Orthorhombic TiMnIr from first principles

This crystal was modelled from ZrMnIr (Imma) by replacing Zr by Ti.

Method
The geometry is from PBEsol (VASP, 500 eV cutoff) under symmetry constraints. Single-point runs followed with r2SCAN (VASP). Values from the machine-learned potential PET-OMat-S follow a separate relaxation.

Computing times, on virtual CPUs of a shared Intel Xeon server
Method | k-points | One run
PBEsol (VASP) | 11×11×11 | not given
r2SCAN (VASP) | 11×11×11 | not given
PET-OMat-S | n/a | under 1 s on 1 CPU
PBEsol+DMFT (w2dynamics) | 10×10×10 | 9 min on 8 CPUs
One run is the wall time to compute the 6-atom cell from scratch, at fixed geometry with those k-points, plus any analysis of its bands, orbitals and charges, which differs between methods. DMFT's k-points and times are for primitive cells, which can have fewer atoms, and one run covers its bands and all the iterations of its loop.

The formation energy's elemental references include antiferromagnetic fcc Mn. The density of states is a broadened average over interpolated bands, and can be 20% or more from the value at the Fermi level itself. Bulk TiMnIr was computed with one antiparallel order, which can lower its symmetry. At its relaxed geometry under PBEsol, the parallel order ends about 65 meV per magnetic atom higher, and no other order was tried.

Structure
data_TiMnIr
_symmetry_space_group_name_H-M 'Imma'
_symmetry_Int_Tables_number 74
_cell_length_a 4.656
_cell_length_b 5.182
_cell_length_c 6.988
_cell_angle_alpha 90
_cell_angle_beta 90
_cell_angle_gamma 90
loop_
_atom_site_label
_atom_site_fract_x
_atom_site_fract_y
_atom_site_fract_z
Mn1 0.25 0.25 0.75
Ti1 0 0.25 0.3784
Ir1 0 0 0

Properties
Property | Method and value
Formation energy (eV/atom) | PBEsol gives −0.489, PET-OMat-S gives −0.497
Volume per atom (Å³) | PBEsol gives 14.05, PET-OMat-S gives 14.48
Bulk modulus (GPa) | PET-OMat-S gives 207
Density of states at E_F (states/eV per atom) | PBEsol gives 1.18, r2SCAN gives 1.00

It has no band gap in PBEsol, and the states at the Fermi level are mainly Ti d and Mn d. Dynamical mean-field theory (PBEsol+DMFT in w2dynamics; U = 6 eV and J = 0.76 eV on Mn d; U = 3.7 eV and J = 0.57 eV on Ti d) describes the paramagnet at 600 K. Such results depend on U and J. The paramagnet is a metal whose quasiparticles are damped, so its mass enhancement is rough. It has a mass enhancement of 2.0 and unscreened d moments of up to 1.3 μB.

Stability
At 0 K, PET-OMat-S finds it unstable, with imaginary vibration in a supercell of 48 atoms (down to 25i cm⁻¹).